Relaxed structures: VRu

The outermost plane of Ru on both faces of a (110) film of VRu was replaced by Co, Cu or Pt. The film has 12 atoms in its cell. They relaxed, at the in-plane lattice that an earlier step gave it.

A (110) film of VRu, about 13 Å thick, relaxed in PBEsol:
12
Lattice="2.9705 0 0 0 4.2009 0 0 0 23.5029" pbc="T T F"
V 0 2.1 6.432
Ru 1.485 0 6.626
V 0 0 8.53
Ru 1.485 2.1 8.627
Ru 1.485 0 10.695
V 0 2.1 10.716
V 0 0 12.787
Ru 1.485 2.1 12.808
Ru 1.485 0 14.875
V 0 2.1 14.973
Ru 1.485 2.1 16.876
V 0 0 17.071

A (110) film of VRu, about 13 Å thick, with Co for the outermost Ru, spin-polarized, relaxed in PBEsol:
12
Lattice="2.9705 0 0 0 4.2009 0 0 0 23.6415" pbc="T T F"
V 0 2.1 6.578
Co 1.485 0 6.912
V 0 0 8.583
Ru 1.485 2.1 8.692
Ru 1.485 0 10.742
V 0 2.1 10.8
V 0 0 12.842
Ru 1.485 2.1 12.9
Ru 1.485 0 14.95
V 0 2.1 15.059
Co 1.485 2.1 16.729
V 0 0 17.063

A (110) film of VRu, about 13 Å thick, with Cu for the outermost Ru, spin-polarized, relaxed in PBEsol:
12
Lattice="2.9705 0 0 0 4.2009 0 0 0 23.6415" pbc="T T F"
Cu 1.485 0 6.482
V 0 2.1 6.741
V 0 0 8.557
Ru 1.485 2.1 8.738
Ru 1.485 0 10.778
V 0 2.1 10.762
V 0 0 12.88
Ru 1.485 2.1 12.863
Ru 1.485 0 14.904
V 0 2.1 15.084
V 0 0 16.9
Cu 1.485 2.1 17.159

A (110) film of VRu, about 13 Å thick, with Pt for the outermost Ru, relaxed in PBEsol:
12
Lattice="2.9705 0 0 0 4.2009 0 0 0 23.6415" pbc="T T F"
Pt 1.485 0 6.154
V 0 2.1 6.774
V 0 0 8.395
Ru 1.485 2.1 8.806
Ru 1.485 0 10.773
V 0 2.1 10.783
V 0 0 12.859
Ru 1.485 2.1 12.868
Ru 1.485 0 14.836
V 0 2.1 15.247
V 0 0 16.868
Pt 1.485 2.1 17.487
